Relaxed structures: TiIn2AlO6

Biaxial strain was applied to TiIn2AlO6 in the (0001) plane. Positive strain is tensile. The atoms and the rest of the lattice relaxed, so that the only stress is the imposed one.

TiIn2AlO6 (R3), -2% biaxial strain in the (0001) plane, spin-polarized, relaxed in r2SCAN (VASP):
{"group": "R3", "cell": {"a": 5.149, "c": 14.029}, "sites": [["Al", "3a", 0, 0, 0.2855], ["In", "3a", 0, 0, 0.5008], ["In", "3a", 0, 0, 0.9975], ["O", "9b", 0.0012, 0.613, 0.549], ["O", "9b", 0.0241, 0.3998, 0.0434], ["Ti", "3a", 0, 0, 0.7833]]}

TiIn2AlO6 (R3), -2% biaxial strain in the (0001) plane, spin-polarized, relaxed in PBEsol (VASP):
{"group": "R3", "cell": {"a": 5.168, "c": 13.866}, "sites": [["Al", "3a", 0, 0, 0.7151], ["In", "3a", 0, 0, 0.4955], ["In", "3a", 0, 0, 0.9996], ["O", "9b", 0.0617, 0.7252, 0.786], ["O", "9b", 0.0713, 0.3528, 0.2901], ["Ti", "3a", 0, 0, 0.2172]]}

TiIn2AlO6 (R3), -1% biaxial strain in the (0001) plane, spin-polarized, relaxed in r2SCAN (VASP):
{"group": "R3", "cell": {"a": 5.202, "c": 13.886}, "sites": [["Al", "3a", 0, 0, 0.2849], ["In", "3a", 0, 0, 0.5019], ["In", "3a", 0, 0, 0.9987], ["O", "9b", 0.0016, 0.6132, 0.5486], ["O", "9b", 0.0246, 0.3995, 0.0434], ["Ti", "3a", 0, 0, 0.7827]]}

TiIn2AlO6 (R3), -1% biaxial strain in the (0001) plane, spin-polarized, relaxed in PBEsol (VASP):
{"group": "R3", "cell": {"a": 5.22, "c": 13.696}, "sites": [["Al", "3a", 0, 0, 0.2843], ["In", "3a", 0, 0, 0.0016], ["In", "3a", 0, 0, 0.5062], ["O", "9b", 0.0036, 0.6076, 0.5468], ["O", "9b", 0.0197, 0.4042, 0.0432], ["Ti", "3a", 0, 0, 0.7819]]}

TiIn2AlO6 (R3), +1% biaxial strain in the (0001) plane, spin-polarized, relaxed in r2SCAN (VASP):
{"group": "R3", "cell": {"a": 5.307, "c": 13.604}, "sites": [["Al", "3a", 0, 0, 0.7161], ["In", "3a", 0, 0, 0.4959], ["In", "3a", 0, 0, 0.999], ["O", "9b", 0.0558, 0.7202, 0.7855], ["O", "9b", 0.0657, 0.3583, 0.2899], ["Ti", "3a", 0, 0, 0.2185]]}

TiIn2AlO6 (R3), +1% biaxial strain in the (0001) plane, spin-polarized, relaxed in PBEsol (VASP):
{"group": "R3", "cell": {"a": 5.326, "c": 13.375}, "sites": [["Al", "3a", 0, 0, 0.7168], ["In", "3a", 0, 0, 0.4904], ["In", "3a", 0, 0, 0.9963], ["O", "9b", 0.0645, 0.7267, 0.7875], ["O", "9b", 0.0694, 0.3531, 0.2901], ["Ti", "3a", 0, 0, 0.2196]]}

TiIn2AlO6 (R3), +2% biaxial strain in the (0001) plane, spin-polarized, relaxed in r2SCAN (VASP):
{"group": "R3", "cell": {"a": 5.359, "c": 13.464}, "sites": [["Al", "3a", 0, 0, 0.2834], ["In", "3a", 0, 0, 0.0023], ["In", "3a", 0, 0, 0.5054], ["O", "9b", 0.0028, 0.6128, 0.5473], ["O", "9b", 0.0248, 0.3989, 0.0434], ["Ti", "3a", 0, 0, 0.781]]}

TiIn2AlO6 (R3), +2% biaxial strain in the (0001) plane, spin-polarized, relaxed in PBEsol (VASP):
{"group": "R3", "cell": {"a": 5.379, "c": 13.229}, "sites": [["Al", "3a", 0, 0, 0.7173], ["In", "3a", 0, 0, 0.489], ["In", "3a", 0, 0, 0.9953], ["O", "9b", 0.0651, 0.7269, 0.7879], ["O", "9b", 0.0686, 0.353, 0.2901], ["Ti", "3a", 0, 0, 0.2202]]}

TiIn2AlO6 (R3), +2% biaxial strain in the (0001) plane, other dimensions held, spin-polarized, relaxed in r2SCAN (VASP):
{"group": "R3", "cell": {"a": 5.359, "c": 13.745}, "sites": [["Al", "3a", 0, 0, 0.2836], ["In", "3a", 0, 0, 0.5028], ["In", "3a", 0, 0, 0.9996], ["O", "9b", 0.0029, 0.615, 0.5484], ["O", "9b", 0.0251, 0.3976, 0.044], ["Ti", "3a", 0, 0, 0.7811]]}

TiIn2AlO6 (R3), +2% biaxial strain in the (0001) plane, other dimensions held, spin-polarized, relaxed in PBEsol (VASP):
{"group": "R3", "cell": {"a": 5.379, "c": 13.533}, "sites": [["Al", "3a", 0, 0, 0.7172], ["In", "3a", 0, 0, 0.4922], ["In", "3a", 0, 0, 0.9986], ["O", "9b", 0.063, 0.7245, 0.7866], ["O", "9b", 0.068, 0.3523, 0.2893], ["Ti", "3a", 0, 0, 0.2201]]}
